Relaxed structures: LaOH

The amount of N in LaOH was varied, by putting it in place of one O atom in cells of 48 and 24 atoms. In each cell the atoms and the lattice relaxed.

LaOH (P4/nmm), relaxed in PBE (VASP):
{"group": "P4/nmm", "origin": 2, "cell": {"a": 8.083, "c": 5.717}, "sites": [["H", "8i", 0.0193, 0.25, 0.2429], ["La", "2a", 0.25, 0.75, 0], ["La", "2c", 0.25, 0.25, 0.9423], ["La", "4e", 0, 0, 0.5], ["O", "8i", 0.0141, 0.75, 0.2589]]}

N substituting for O in LaOH (P4/nmm), 6.25% N, spin-polarized, relaxed in PBE (VASP):
48
Lattice="8.1108 0 5.7043 0.0025 8.1108 5.7008 -8.1059 0 5.6973" pbc="T T T"
La -2.033 2.018 2.854
La 2.029 1.985 2.877
O -0.027 1.89 4.224
H -5.927 0.029 4.32
H 5.926 0.003 4.317
H 4.083 1.843 4.316
H -4.057 1.87 4.314
La -0.039 4.055 5.355
La -4.058 4.055 5.713
La 4.058 0.002 6.031
H 1.893 4.055 6.993
H 0.003 2.214 7.087
H -1.898 4.055 7.083
H 0.003 5.897 7.087
O -1.91 0.002 7.174
O 1.912 0.022 7.179
O -4.057 2.131 7.165
O 4.063 2.14 7.186
O -4.057 5.98 7.165
O 4.063 5.971 7.186
O -1.91 8.109 7.174
O 1.912 8.089 7.179
La -2.025 2.025 8.545
La 2.034 2.033 8.544
La -2.025 6.086 8.545
La 2.034 6.077 8.544
La 6.078 6.093 8.558
O 0.005 1.914 9.923
N -5.944 4.055 9.927
O -2.104 4.055 9.914
O 2.14 4.055 9.929
O 5.944 4.055 9.921
O 0.005 6.197 9.923
H 4.054 6.241 10.018
H -4.023 6.268 10.013
H -2.18 8.108 10.014
H 2.184 8.082 10.024
La 0.009 4.055 11.068
La -0.001 0.006 11.398
La -3.997 4.055 11.396
La -0.001 8.105 11.398
La -4.048 8.109 11.728
H 0.019 2.187 12.785
H -1.851 4.055 12.78
H 0.019 5.924 12.785
H 1.867 4.055 12.894
La 2.034 6.126 14.278
O -0.022 6.221 15.625

N substituting for O in LaOH (P4/nmm), 12.5% N, spin-polarized, relaxed in PBE (VASP):
24
Lattice="0.0037 0 5.7012 8.1206 0 0.0053 0 8.1227 0" pbc="T T T"
La 4.097 4.061 0.011
La 4.063 0 0.335
H 0.004 2.213 1.386
H 1.867 4.061 1.394
H 6.236 4.061 1.372
H 0.004 5.91 1.386
O 1.908 0 1.475
O 6.21 0 1.477
O 4.066 2.13 1.482
O 4.066 5.992 1.482
La 2.036 2.007 2.862
La 6.086 2.022 2.856
La 2.036 6.115 2.862
La 6.086 6.101 2.856
O 8.1 1.898 4.227
N 2.18 4.061 4.232
O 5.982 4.061 4.208
O 8.1 6.225 4.227
H 2.189 0 4.326
H 5.928 0 4.316
H 4.076 1.848 4.324
H 4.076 6.274 4.324
La 8.099 4.061 5.363
La 8.115 0 5.7
